Relaxed structures: FeRh2In

In FeRh2In, every Fe atom was replaced by Co, Zn, Ru or Cd. Each began in the structure of FeRh2In, and the atoms and the lattice relaxed within its symmetry.

FeRh2In (Fm-3m), spin-polarized, relaxed in LDA (VASP):
{"group": "Fm-3m", "cell": {"a": 6.11}, "sites": [["Fe", "4a", 0, 0, 0], ["In", "4b", 0, 0, 0.5], ["Rh", "8c", 0.25, 0.25, 0.25]]}

FeRh2In (Fm-3m), spin-polarized, relaxed in HSE06 (our DFT code):
{"group": "Fm-3m", "cell": {"a": 6.214}, "sites": [["Fe", "4a", 0, 0, 0], ["In", "4b", 0, 0, 0.5], ["Rh", "8c", 0.25, 0.25, 0.25]]}

CoRh2In (Fm-3m), spin-polarized, relaxed in PBEsol (our DFT code):
{"group": "Fm-3m", "cell": {"a": 6.127}, "sites": [["Co", "4a", 0, 0, 0], ["In", "4b", 0, 0, 0.5], ["Rh", "8c", 0.25, 0.25, 0.25]]}

CoRh2In (Fm-3m), spin-polarized, relaxed in LDA (VASP):
{"group": "Fm-3m", "cell": {"a": 6.076}, "sites": [["Co", "4a", 0, 0, 0], ["In", "4b", 0, 0, 0.5], ["Rh", "8c", 0.25, 0.25, 0.25]]}

CoRh2In (Fm-3m), spin-polarized, relaxed in HSE06 (our DFT code):
{"group": "Fm-3m", "cell": {"a": 6.204}, "sites": [["Co", "4a", 0, 0, 0], ["In", "4b", 0, 0, 0.5], ["Rh", "8c", 0.25, 0.25, 0.25]]}

ZnRh2In (Fm-3m), relaxed in r2SCAN (our DFT code):
{"group": "Fm-3m", "cell": {"a": 6.2}, "sites": [["In", "4b", 0, 0, 0.5], ["Rh", "8c", 0.25, 0.25, 0.25], ["Zn", "4a", 0, 0, 0]]}

ZnRh2In (Fm-3m), relaxed in PBEsol (our DFT code):
{"group": "Fm-3m", "cell": {"a": 6.173}, "sites": [["In", "4b", 0, 0, 0.5], ["Rh", "8c", 0.25, 0.25, 0.25], ["Zn", "4a", 0, 0, 0]]}

ZnRh2In (Fm-3m), relaxed in LDA (VASP):
{"group": "Fm-3m", "cell": {"a": 6.128}, "sites": [["In", "4b", 0, 0, 0.5], ["Rh", "8c", 0.25, 0.25, 0.25], ["Zn", "4a", 0, 0, 0]]}

ZnRh2In (Fm-3m), relaxed in HSE06 (our DFT code):
{"group": "Fm-3m", "cell": {"a": 6.2}, "sites": [["In", "4b", 0, 0, 0.5], ["Rh", "8c", 0.25, 0.25, 0.25], ["Zn", "4a", 0, 0, 0]]}

RuRh2In (Fm-3m), spin-polarized, unstable to distortion according to a learned potential, relaxed in PBEsol (our DFT code):
{"group": "Fm-3m", "cell": {"a": 6.248}, "sites": [["In", "4b", 0, 0, 0.5], ["Rh", "8c", 0.25, 0.25, 0.25], ["Ru", "4a", 0, 0, 0]]}

RuRh2In (Fm-3m), spin-polarized, unstable to distortion according to a learned potential, relaxed in LDA (VASP):
{"group": "Fm-3m", "cell": {"a": 6.193}, "sites": [["In", "4b", 0, 0, 0.5], ["Rh", "8c", 0.25, 0.25, 0.25], ["Ru", "4a", 0, 0, 0]]}

RuRh2In (Fm-3m), spin-polarized, unstable to distortion according to a learned potential, relaxed in HSE06 (our DFT code):
{"group": "Fm-3m", "cell": {"a": 6.327}, "sites": [["In", "4b", 0, 0, 0.5], ["Rh", "8c", 0.25, 0.25, 0.25], ["Ru", "4a", 0, 0, 0]]}

CdRh2In (Fm-3m), relaxed in r2SCAN (our DFT code):
{"group": "Fm-3m", "cell": {"a": 6.386}, "sites": [["Cd", "4a", 0, 0, 0], ["In", "4b", 0, 0, 0.5], ["Rh", "8c", 0.25, 0.25, 0.25]]}

CdRh2In (Fm-3m), relaxed in PBEsol (our DFT code):
{"group": "Fm-3m", "cell": {"a": 6.349}, "sites": [["Cd", "4a", 0, 0, 0], ["In", "4b", 0, 0, 0.5], ["Rh", "8c", 0.25, 0.25, 0.25]]}

CdRh2In (Fm-3m), relaxed in LDA (VASP):
{"group": "Fm-3m", "cell": {"a": 6.307}, "sites": [["Cd", "4a", 0, 0, 0], ["In", "4b", 0, 0, 0.5], ["Rh", "8c", 0.25, 0.25, 0.25]]}

CdRh2In (Fm-3m), relaxed in HSE06 (our DFT code):
{"group": "Fm-3m", "cell": {"a": 6.379}, "sites": [["Cd", "4a", 0, 0, 0], ["In", "4b", 0, 0, 0.5], ["Rh", "8c", 0.25, 0.25, 0.25]]}

ZnRh2In (Fm-3m), held on the lattice of FeRh2In, relaxed in r2SCAN (our DFT code):
{"group": "Fm-3m", "cell": {"a": 6.206}, "sites": [["In", "4b", 0, 0, 0.5], ["Rh", "8c", 0.25, 0.25, 0.25], ["Zn", "4a", 0, 0, 0]]}

ZnRh2In (Fm-3m), held on the lattice of FeRh2In, relaxed in PBEsol (our DFT code):
{"group": "Fm-3m", "cell": {"a": 6.165}, "sites": [["In", "4b", 0, 0, 0.5], ["Rh", "8c", 0.25, 0.25, 0.25], ["Zn", "4a", 0, 0, 0]]}

ZnRh2In (Fm-3m), held on the lattice of FeRh2In, relaxed in LDA (VASP):
{"group": "Fm-3m", "cell": {"a": 6.11}, "sites": [["In", "4b", 0, 0, 0.5], ["Rh", "8c", 0.25, 0.25, 0.25], ["Zn", "4a", 0, 0, 0]]}

ZnRh2In (Fm-3m), held on the lattice of FeRh2In, relaxed in HSE06 (our DFT code):
{"group": "Fm-3m", "cell": {"a": 6.214}, "sites": [["In", "4b", 0, 0, 0.5], ["Rh", "8c", 0.25, 0.25, 0.25], ["Zn", "4a", 0, 0, 0]]}
